Relaxed structures: Co2PtNiAl2

Films of Co2PtNiAl2 with (110) faces were cut to different thicknesses. Each has the bulk's composition, and bare surfaces. The in-plane lattice was held at the bulk's, and all atoms relaxed.

Co2PtNiAl2 (P4mm), spin-polarized, relaxed in PBEsol (VASP):
{"group": "P4mm", "cell": {"a": 2.792, "c": 9.117}, "sites": [["Al", "1a", 0, 0, 0.6745], ["Al", "1a", 0, 0, 0.9897], ["Co", "1b", 0.5, 0.5, 0.1494], ["Co", "1b", 0.5, 0.5, 0.8326], ["Ni", "1b", 0.5, 0.5, 0.5222], ["Pt", "1a", 0, 0, 0.3316]]}

The (110) surface of Co2PtNiAl2 (P4mm), 3.9 Å film, spin-polarized, relaxed in r2SCAN (VASP):
12
Lattice="9.1446 0 0 0 3.9725 0 0 0 14.9738" pbc="T T F"
Al 3.188 1.986 6.282
Pt 6.084 1.986 6.429
Al 9.097 1.986 6.434
Co 7.628 0 6.544
Co 1.604 0 6.648
Ni 4.405 0 6.641
Co 1.604 1.986 8.326
Ni 4.405 1.986 8.333
Co 7.628 1.986 8.43
Pt 6.084 0 8.545
Al 9.097 0 8.54
Al 3.188 0 8.692

The (110) surface of Co2PtNiAl2 (P4mm), 3.9 Å film, spin-polarized, relaxed in PBEsol (VASP):
12
Lattice="9.117 0 0 0 3.9482 0 0 0 14.9738" pbc="T T F"
Al 0.062 1.974 6.205
Al 2.967 1.974 6.281
Pt 6.126 1.974 6.547
Co 1.462 0 6.674
Ni 4.29 0 6.701
Co 7.886 0 6.725
Co 7.886 1.974 8.249
Co 1.462 1.974 8.3
Ni 4.29 1.974 8.273
Pt 6.126 0 8.427
Al 2.967 0 8.693
Al 0.062 0 8.769

The (110) surface of Co2PtNiAl2 (P4mm), 5.9 Å film, spin-polarized, relaxed in r2SCAN (VASP):
18
Lattice="9.1446 0 0 0 3.9725 0 0 0 16.9476" pbc="T T F"
Al 0.122 1.986 6.429
Al 3.032 1.986 6.364
Co 1.567 0 6.461
Ni 4.354 0 6.603
Co 7.749 0 6.584
Pt 6.075 1.986 6.565
Al 0.191 0 8.474
Al 2.9 0 8.474
Pt 6.079 0 8.474
Co 1.544 1.986 8.474
Ni 4.299 1.986 8.474
Co 7.775 1.986 8.474
Ni 4.354 0 10.345
Co 7.749 0 10.364
Pt 6.075 1.986 10.383
Co 1.567 0 10.486
Al 0.122 1.986 10.518
Al 3.032 1.986 10.583

The (110) surface of Co2PtNiAl2 (P4mm), 5.9 Å film, spin-polarized, relaxed in PBEsol (VASP):
18
Lattice="9.117 0 0 0 3.9482 0 0 0 16.9476" pbc="T T F"
Al 3.001 1.974 6.348
Al 0.066 1.974 6.366
Co 1.525 0 6.509
Ni 4.343 0 6.621
Co 7.784 0 6.65
Pt 6.095 1.974 6.594
Al 0.169 0 8.474
Al 2.902 0 8.474
Pt 6.078 0 8.474
Co 1.527 1.974 8.474
Ni 4.29 1.974 8.474
Co 7.785 1.974 8.474
Ni 4.343 0 10.326
Co 7.784 0 10.298
Co 1.525 0 10.439
Pt 6.095 1.974 10.353
Al 0.066 1.974 10.582
Al 3.001 1.974 10.599

The (110) surface of Co2PtNiAl2 (P4mm), 7.9 Å film, spin-polarized, relaxed in r2SCAN (VASP):
24
Lattice="9.1446 0 0 0 3.9725 0 0 0 18.9215" pbc="T T F"
Al 3.039 1.986 6.337
Al 0.116 1.986 6.398
Co 1.567 0 6.453
Ni 4.37 0 6.616
Co 7.72 0 6.574
Pt 6.084 1.986 6.555
Co 1.538 1.986 8.448
Co 7.783 1.986 8.432
Al 0.173 0 8.452
Al 2.923 0 8.463
Pt 6.099 0 8.506
Ni 4.311 1.986 8.451
Pt 6.099 1.986 10.416
Co 1.538 0 10.473
Ni 4.311 0 10.471
Co 7.783 0 10.49
Al 0.173 1.986 10.469
Al 2.923 1.986 10.458
Ni 4.37 1.986 12.306
Co 7.72 1.986 12.347
Pt 6.084 0 12.366
Al 0.116 0 12.523
Co 1.567 1.986 12.469
Al 3.039 0 12.585

The (110) surface of Co2PtNiAl2 (P4mm), 7.9 Å film, spin-polarized, relaxed in PBEsol (VASP):
24
Lattice="9.117 0 0 0 3.9482 0 0 0 18.9215" pbc="T T F"
Al 0.057 1.974 6.341
Al 3.015 1.974 6.329
Co 1.52 0 6.513
Pt 6.09 1.974 6.599
Ni 4.36 0 6.651
Co 7.762 0 6.676
Co 1.526 1.974 8.433
Co 7.804 1.974 8.416
Al 0.146 0 8.489
Al 2.913 0 8.477
Pt 6.092 0 8.52
Ni 4.299 1.974 8.454
Al 0.146 1.974 10.432
Al 2.913 1.974 10.444
Pt 6.092 1.974 10.401
Co 1.526 0 10.489
Ni 4.299 0 10.468
Co 7.804 0 10.506
Co 7.762 1.974 12.246
Pt 6.09 0 12.322
Ni 4.36 1.974 12.271
Co 1.52 1.974 12.409
Al 0.057 0 12.581
Al 3.015 0 12.592
